Relaxed structures: Se

Biaxial strain was applied to pure Se in the (001) plane. Positive strain is tensile. The atoms and the rest of the lattice relaxed, so that the only stress is the imposed one.

Se (Pm-3m), relaxed in PBE+SOC (SIESTA):
{"group": "Pm-3m", "cell": {"a": 2.875}, "sites": [["Se", "1a", 0, 0, 0]]}

Se (Pm-3m), +1.2% biaxial strain in the (001) plane, relaxed in PBEsol (VASP):
{"group": "P4/mmm", "cell": {"a": 2.819, "c": 2.774}, "sites": [["Se", "1a", 0, 0, 0]]}

Se (Pm-3m), +1.2% biaxial strain in the (001) plane, relaxed in PBE (ABINIT):
{"group": "P4/mmm", "cell": {"a": 2.863, "c": 2.814}, "sites": [["Se", "1a", 0, 0, 0]]}

Se (Pm-3m), +1.2% biaxial strain in the (001) plane, relaxed in r2SCAN+D3(BJ) (GPAW):
{"group": "P4/mmm", "cell": {"a": 2.828, "c": 2.781}, "sites": [["Se", "1a", 0, 0, 0]]}

Se (Pm-3m), +1.2% biaxial strain in the (001) plane, relaxed in PBE+SOC (SIESTA):
{"group": "P4/mmm", "cell": {"a": 2.909, "c": 2.858}, "sites": [["Se", "1a", 0, 0, 0]]}

Se (Pm-3m), +2.4% biaxial strain in the (001) plane, relaxed in PBEsol (VASP):
{"group": "P4/mmm", "cell": {"a": 2.853, "c": 2.754}, "sites": [["Se", "1a", 0, 0, 0]]}

Se (Pm-3m), +2.4% biaxial strain in the (001) plane, relaxed in PBE (ABINIT):
{"group": "P4/mmm", "cell": {"a": 2.897, "c": 2.793}, "sites": [["Se", "1a", 0, 0, 0]]}

Se (Pm-3m), +2.4% biaxial strain in the (001) plane, relaxed in r2SCAN+D3(BJ) (GPAW):
{"group": "P4/mmm", "cell": {"a": 2.861, "c": 2.758}, "sites": [["Se", "1a", 0, 0, 0]]}

Se (Pm-3m), +2.4% biaxial strain in the (001) plane, relaxed in PBE+SOC (SIESTA):
{"group": "P4/mmm", "cell": {"a": 2.944, "c": 2.83}, "sites": [["Se", "1a", 0, 0, 0]]}

Se (Pm-3m), +3.6% biaxial strain in the (001) plane, relaxed in PBEsol (VASP):
{"group": "P4/mmm", "cell": {"a": 2.886, "c": 2.736}, "sites": [["Se", "1a", 0, 0, 0]]}

Se (Pm-3m), +3.6% biaxial strain in the (001) plane, relaxed in PBE (ABINIT):
{"group": "P4/mmm", "cell": {"a": 2.931, "c": 2.766}, "sites": [["Se", "1a", 0, 0, 0]]}

Se (Pm-3m), +3.6% biaxial strain in the (001) plane, relaxed in r2SCAN+D3(BJ) (GPAW):
{"group": "P4/mmm", "cell": {"a": 2.895, "c": 2.731}, "sites": [["Se", "1a", 0, 0, 0]]}

Se (Pm-3m), +3.6% biaxial strain in the (001) plane, relaxed in PBE+SOC (SIESTA):
{"group": "P4/mmm", "cell": {"a": 2.978, "c": 2.804}, "sites": [["Se", "1a", 0, 0, 0]]}

Se (Pm-3m), +3.6% biaxial strain in the (001) plane, other dimensions held, relaxed in PBEsol (VASP):
{"group": "P4/mmm", "cell": {"a": 2.886, "c": 2.786}, "sites": [["Se", "1a", 0, 0, 0]]}

Se (Pm-3m), +3.6% biaxial strain in the (001) plane, other dimensions held, relaxed in PBE (ABINIT):
{"group": "P4/mmm", "cell": {"a": 2.931, "c": 2.829}, "sites": [["Se", "1a", 0, 0, 0]]}

Se (Pm-3m), +3.6% biaxial strain in the (001) plane, other dimensions held, relaxed in r2SCAN+D3(BJ) (GPAW):
{"group": "P4/mmm", "cell": {"a": 2.895, "c": 2.794}, "sites": [["Se", "1a", 0, 0, 0]]}

Se (Pm-3m), +3.6% biaxial strain in the (001) plane, other dimensions held, relaxed in PBE+SOC (SIESTA):
{"group": "P4/mmm", "cell": {"a": 2.978, "c": 2.875}, "sites": [["Se", "1a", 0, 0, 0]]}
